Relaxed structures: Li2ThTl2S4

One point defect at a time was put into Li2ThTl2S4: S-on-Tl antisite; Th vacancy; Li-on-Th antisite. The perfect cell has 36 atoms. Its lattice was held, and the atoms relaxed.

A neutral S-on-Tl antisite in Li2ThTl2S4 (C2/m), 36-atom cell, spin-polarized, relaxed in r2SCAN:
36
Lattice="0 -8.3469 0 2.6848 4.1735 -7.0174 12.328 -4.1735 7.026" pbc="T T T"
Tl 6.909 2.236 -4.226
Tl 6.519 -2.058 -3.915
Tl 2.82 -0.129 -3.206
S 5.305 -7.248 -1.773
S 0.765 -6.257 -1.674
S 4.983 -5.236 -1.729
S 8.395 -4.097 -1.653
S 0.754 -1.966 -1.659
S 8.435 0.04 -1.624
S 12.41 -4.122 -1.256
S 12.441 0.076 -1.155
S 5.001 -2.034 -1.097
Li 2.745 -6.12 -0.32
Li 2.724 -2.039 -0.265
Th 7.491 -6.188 -0.051
Li 10.277 -4.109 -0.095
Li 10.294 -8.286 -0.029
Th 7.526 -2.031 0.031
Li 12.182 -2.044 0.028
Th 14.958 -8.281 0.098
Li 12.154 -6.177 0.054
Li 4.734 -8.448 0.229
Li 4.672 -3.956 0.283
S 2.564 -8.207 0.993
S 9.954 -6.186 1.138
S 2.458 -4.122 1.085
S 10.035 -2.037 1.196
S 6.631 -8.238 1.636
S 14.006 -6.143 1.606
S 6.608 -4.151 1.633
S 14.036 -2.087 1.602
Tl 11.887 -8.341 3.044
Tl 11.517 -4.13 3.106
Tl 8.016 -6.209 3.935
Tl 8.115 -10.365 3.998
Th 12.255 -8.285 6.929

A neutral S-on-Tl antisite in Li2ThTl2S4 (C2/m), 36-atom cell, spin-polarized, relaxed in PBEsol:
36
Lattice="0 -8.2869 0 2.6468 4.1434 -6.7879 12.2221 -4.1434 6.8225" pbc="T T T"
Tl 6.846 2.239 -4.042
Tl 6.516 -2.02 -3.769
Tl 2.783 -0.104 -3.081
S 5.165 -7.205 -1.723
S 5.004 -5.139 -1.661
S 0.761 -6.247 -1.646
S 8.33 -4.039 -1.634
S 0.739 -1.939 -1.629
S 8.34 0.026 -1.614
S 12.3 -4.101 -1.24
S 4.947 -2.031 -1.081
S 12.339 0.075 -1.114
Li 2.778 -6.094 -0.342
Li 2.687 -2.026 -0.227
Th 7.378 -6.14 -0.104
Li 10.169 -4.08 -0.074
Li 10.175 -8.225 -0.036
Th 7.452 -2.012 0.043
Li 12.077 -2.039 0.033
Li 12.035 -6.131 0.071
Th 14.816 -8.229 0.161
Li 4.687 -8.389 0.257
Li 4.631 -3.925 0.341
S 2.528 -8.157 1.03
S 9.837 -6.148 1.124
S 2.415 -4.109 1.1
S 9.945 -2.012 1.207
S 6.596 -8.165 1.62
S 13.867 -6.088 1.617
S 6.592 -4.128 1.626
S 13.904 -2.104 1.613
Tl 11.714 -8.278 2.935
Tl 11.428 -4.111 3.019
Tl 7.936 -6.158 3.8
Tl 8.006 -10.303 3.88
Th 12.159 -8.241 6.71

A neutral Th vacancy in Li2ThTl2S4 (C2/m), 36-atom cell, relaxed in r2SCAN:
{"group": "C2/m", "cell": {"a": 15.027, "b": 8.347, "c": 15.013, "beta": 110.9}, "sites": [["Li", "4i", 0.0029, 0, 0.6786], ["Li", "4i", 0.0093, 0.5, 0.6908], ["Li", "8j", 0.0094, 0.243, 0.8155], ["S", "4i", 0.0765, 0.5, 0.1952], ["S", "4i", 0.0962, 0, 0.2195], ["S", "4i", 0.1133, 0.5, 0.4769], ["S", "4i", 0.1151, 0, 0.4787], ["S", "8j", 0.088, 0.2448, 0.6979], ["S", "8j", 0.1219, 0.2521, 0.9803], ["Th", "2b", 0, 0.5, 0], ["Th", "4h", 0, 0.2507, 0.5], ["Tl", "4i", 0.119, 0, 0.0666], ["Tl", "4i", 0.2186, 0, 0.8496], ["Tl", "8j", 0.2221, 0.2571, 0.3638]]}

A neutral Th vacancy in Li2ThTl2S4 (C2/m), 36-atom cell, relaxed in PBEsol:
{"group": "C2/m", "cell": {"a": 14.571, "b": 8.287, "c": 14.869, "beta": 111.17}, "sites": [["Li", "4i", 0.0045, 0, 0.6788], ["Li", "4i", 0.0097, 0.5, 0.6901], ["Li", "8j", 0.0079, 0.2422, 0.8149], ["S", "4i", 0.0795, 0.5, 0.1967], ["S", "4i", 0.1009, 0, 0.2236], ["S", "4i", 0.1154, 0.5, 0.4778], ["S", "4i", 0.117, 0, 0.479], ["S", "8j", 0.0908, 0.2452, 0.6986], ["S", "8j", 0.1234, 0.2526, 0.98], ["Th", "2b", 0, 0.5, 0], ["Th", "4h", 0, 0.2506, 0.5], ["Tl", "4i", 0.1192, 0, 0.0673], ["Tl", "4i", 0.2189, 0, 0.8517], ["Tl", "8j", 0.2215, 0.259, 0.3654]]}

A neutral Li-on-Th antisite in Li2ThTl2S4 (C2/m), 36-atom cell, spin-polarized, relaxed in r2SCAN:
{"group": "C2/m", "cell": {"a": 15.027, "b": 8.347, "c": 15.013, "beta": 110.9}, "sites": [["Li", "2a", 0, 0, 0], ["Li", "4i", 0.0016, 0, 0.3172], ["Li", "4i", 0.0087, 0.5, 0.6914], ["Li", "8j", 0.0151, 0.2441, 0.8241], ["S", "4i", 0.0753, 0.5, 0.1964], ["S", "4i", 0.0822, 0, 0.2005], ["S", "4i", 0.1125, 0.5, 0.4759], ["S", "4i", 0.1146, 0, 0.4786], ["S", "8j", 0.0893, 0.2463, 0.6998], ["S", "8j", 0.1222, 0.2479, 0.9923], ["Th", "2b", 0, 0.5, 0], ["Th", "4h", 0, 0.2503, 0.5], ["Tl", "4i", 0.2127, 0, 0.1162], ["Tl", "4i", 0.2219, 0, 0.8647], ["Tl", "8j", 0.2128, 0.2523, 0.3559]]}

A neutral Li-on-Th antisite in Li2ThTl2S4 (C2/m), 36-atom cell, spin-polarized, relaxed in PBEsol (doubtful):
{"group": "C2/m", "cell": {"a": 14.571, "b": 8.287, "c": 14.869, "beta": 111.17}, "sites": [["Li", "2a", 0, 0, 0], ["Li", "4i", 0.0012, 0, 0.3148], ["Li", "4i", 0.0051, 0.5, 0.6903], ["Li", "8j", 0.0111, 0.2445, 0.8243], ["S", "4i", 0.0836, 0.5, 0.1991], ["S", "4i", 0.0874, 0, 0.202], ["S", "4i", 0.115, 0.5, 0.4774], ["S", "4i", 0.1161, 0, 0.4789], ["S", "8j", 0.0918, 0.2482, 0.7013], ["S", "8j", 0.1226, 0.2494, 0.9916], ["Th", "2b", 0, 0.5, 0], ["Th", "4h", 0, 0.2501, 0.5], ["Tl", "4i", 0.2213, 0, 0.8739], ["Tl", "4i", 0.2401, 0, 0.1278], ["Tl", "8j", 0.2123, 0.2486, 0.3532]]}
